Computed properties of LaRuAl3 (Pm-3m)

The starting structure is a calculated one from the Alexandria database (agm002397734).

How was it computed?
Structure relaxed by r2SCAN in our DFT code. Also run on that structure: the hybrid HSE06 (our DFT code). Relaxed separately: PBEsol (our DFT code) and the machine-learned potential MACE-MPA-0.

Computing times, on virtual CPUs of a shared AMD EPYC server
Method | k-points | One run
r2SCAN (our DFT code) | 8×8×8 | 22 s on 1 CPU
PBEsol (our DFT code) | 8×8×8 | 13 s on 1 CPU
revTPSS (VASP) | 8×8×8 | not given
HSE06 (our DFT code) | 8×8×8 | 37 s on 4 CPUs
MACE-MPA-0 | n/a | under 1 s on 1 CPU
PBEsol+DMFT (w2dynamics) | 14×14×14 | not given
One run is the wall time to compute the 5-atom cell from scratch, at fixed geometry with those k-points, plus any analysis of its bands, orbitals and charges, which differs between methods. DMFT's k-points and times are for primitive cells, which can have fewer atoms, and one run covers its bands and all the iterations of its loop.

A machine-learned potential finds that this structure, once disturbed, distorts and gains at least 13 meV per atom. HSE06 tends to make a metal's bands too wide and its moments too large, so a GGA is often nearer to measurement. The density of states is a broadened average over interpolated bands, and can be 20% or more from the value at the Fermi level itself.

What does the calculation predict?
Property | r2SCAN | HSE06 | PBEsol | MACE-MPA-0
Formation energy (eV/atom) | −0.567 | n/a | −0.482 | −0.525
Volume per atom (Å³) | 20.89 | n/a | 20.56 | 21.31
Bulk modulus (GPa) | n/a | n/a | 96 | 93
Density of states within 0.4 eV of E_F (states/eV per atom) | 0.27 | 0.21 | 0.31 | n/a
Shear modulus (GPa) | n/a | n/a | 57 | 53
Debye temperature from elasticity (K) | n/a | n/a | 399 | 388

It has no band gap in r2SCAN, and the states at the Fermi level are mainly La d and Ru d. It has none in HSE06 either. N12 in the program VASP disagrees on the density of states within 0.4 eV of E_F, giving 0.47 states/eV per atom. RPA@r2SCAN in the program VASP has no result, as it didn't converge within the allowed steps. Dynamical mean-field theory (PBEsol+DMFT in w2dynamics; U = 4.7 eV and J = 0.62 eV on Ru d; no 4f states) describes the paramagnet at 600 K. Such results depend on U and J. The paramagnet is a Fermi liquid. It has a mass enhancement of 1.0 and no large unscreened d moment.

What is known of its stability?
At 0 K, PBEsol finds no imaginary vibration at the zone centre.

Where are the atoms?
Cubic, Pm-3m (No. 221), with a = 4.709 Å
Al 3c (0, 1/2, 1/2)
Ru 1b (1/2, 1/2, 1/2)
La 1a (0, 0, 0)